Crystal record: Ba2SrMn3O9 (P63/mmc)

The starting structure is that of SrIrO3 (C2/c), with Ir replaced by Mn, and the Sr on one of its sites replaced by Ba.

Method
VASP relaxed the atoms and the lattice in PBE+U, with PBE PAW potentials (O, Mn_pv, Sr_sv, Ba_sv_GW), a 520 eV cutoff, Gaussian smearing of 0.05 eV, U = 3.9 eV on Mn d and 5×5×2 k-points along the computed cell's own vectors. r2SCAN was run once at that geometry, with no U, from the same starting spins. The spins are collinear and spin–orbit coupling is left out, so no moment has an orbital part. An atom's moment is the part within a sphere round it, so the atoms' moments needn't add up to the cell's. In a test, such moments on V to Ni lay typically 0.2 to 0.4 μB from measured ordered moments. In a test, a search of spin orders like the one below ended with antiparallel spins for three in four known antiferromagnets, and with parallel ones for seven in eight ferromagnets.

Computing times, on virtual CPUs of a shared Intel Xeon server
Method | k-points | Work | Runs | Total CPU time
PBE+U (VASP) | 5×5×2 | 1 cell of 30 atoms, relaxed | 9 | 11 h
r2SCAN (VASP) | 5×5×2 | 1 cell of 30 atoms, fixed geometry | 1 | 2.7 h
A total includes any relaxation, mostly from another method's geometry, and further runs for band edges, spin states, other properties or references, whose cells and meshes can differ.

The PBE+U formation energy is against the pure elements, each relaxed by the same method but with no U on Mn. It includes the fitted corrections of Wang et al. (2021) that the Materials Project uses: −0.687 eV for each O and −1.668 eV for each Mn. In a test on known compounds, such values lay typically 0.05 eV per atom from measured enthalpies, and over 0.18 in one case of ten. It doesn't show whether the crystal is stable against other compounds.

Structure
The crystal is hexagonal (P63/mmc). Its 30-atom cell in extended XYZ format, in Å:
30
Lattice="2.8112 -4.8707 0.0737 2.8112 4.8707 0.0737 -0.3596 0 13.7161" pbc="T T T"
O 2.721 -0.187 3.503
O 2.541 0.187 10.361
O 3.965 -2.342 3.535
O 1.478 -2.342 3.47
O 1.298 2.342 10.328
O 3.785 2.342 10.393
O 1.344 -0.793 1.172
O 4.099 -0.793 5.833
O 3.919 0.793 12.691
O 1.164 0.793 8.03
O 2.661 -3.284 5.795
O 2.781 -3.284 1.21
O 2.602 3.284 8.068
O 2.481 3.284 12.653
O 4.219 -0.793 1.248
O 1.224 -0.793 5.758
O 1.044 0.793 12.616
O 4.039 0.793 8.106
Mn 0 0 0
Mn -0.18 0 6.858
Mn 2.508 1.624 11.647
Mn 2.575 1.624 9.075
Mn 2.755 -1.624 2.217
Mn 2.688 -1.624 4.789
Sr -0.09 0 3.429
Sr -0.27 0 10.287
Ba 2.779 1.624 1.303
Ba 2.664 1.624 5.703
Ba 2.484 -1.624 12.561
Ba 2.599 -1.624 8.161

Spin moments in μB, in the same order of atoms:
PBE+U: 0.00 0.00 0.00 0.00 0.00 0.00 −0.03 0.03 −0.03 0.03 0.03 −0.03 0.03 −0.03 −0.03 0.03 −0.03 0.03 3.01 −3.01 −3.01 3.01 −3.01 3.01 0.00 0.00 0.00 0.00 0.00 0.00
r2SCAN: 0.00 0.00 0.00 0.00 0.00 0.00 −0.03 0.03 −0.03 0.03 0.03 −0.03 0.03 −0.03 −0.03 0.03 −0.03 0.03 2.74 −2.74 −2.77 2.77 −2.77 2.77 0.00 0.00 0.00 0.00 0.00 0.00

Results
Property | Method and value
Net spin moment of the 30-atom cell | PBE+U gives 0.00 μB, r2SCAN gives 0.00 μB
Formation energy | PBE+U gives −2.470 eV/atom
Volume | PBE+U gives 12.53 Å³ per atom

In PBE+U the state given has antiparallel spins that cancel, and a gap at the computed k-points. Its spins started with sizes of 5 μB on Mn. The crystal was first relaxed from a start with parallel spins, and two other patterns of signs were then tried at that geometry. The lower lay 10 meV per atom of Mn below the first state, so it was relaxed in its turn and is the one given. The first had parallel spins, with a net moment of 18.00 μB for this cell. An order that wasn't tried may lie lower. The relaxation kept the symmetry of the atoms and their starting spins. Any distortions of under 0.02 Å were then averaged out. The crystal started in the space group C2/c and ended in P63/mmc. That change may belong to this one state at 0 K, and need not be seen in a sample.